Relaxed structures: Au3Cu

Films of Au3Cu with (111) faces were cut to different thicknesses. Each has the bulk's composition, and bare surfaces. The in-plane lattice was held at the bulk's, and all atoms relaxed.

The (111) surface of Au3Cu (Pm-3m), 11.5 Å film, relaxed in PBEsol (VASP):
20
Lattice="5.6186 0 0 -2.8093 4.8658 0 0 0 22.1751" pbc="T T F"
Au 0 1.644 6.478
Au -1.386 4.044 6.478
Au 1.386 4.044 6.478
Cu 2.809 1.622 6.625
Au 1.399 0.808 8.803
Au 4.219 0.808 8.803
Cu 0 3.244 8.777
Au 2.809 3.25 8.803
Cu 0 0 11.088
Au 2.809 0 11.088
Au -1.405 2.433 11.088
Au 1.405 2.433 11.088
Au 0 1.616 13.372
Cu 2.809 1.622 13.398
Au -1.41 4.058 13.372
Au 1.41 4.058 13.372
Cu 0 3.244 15.55
Au 1.424 0.822 15.697
Au 4.195 0.822 15.697
Au 2.809 3.222 15.697
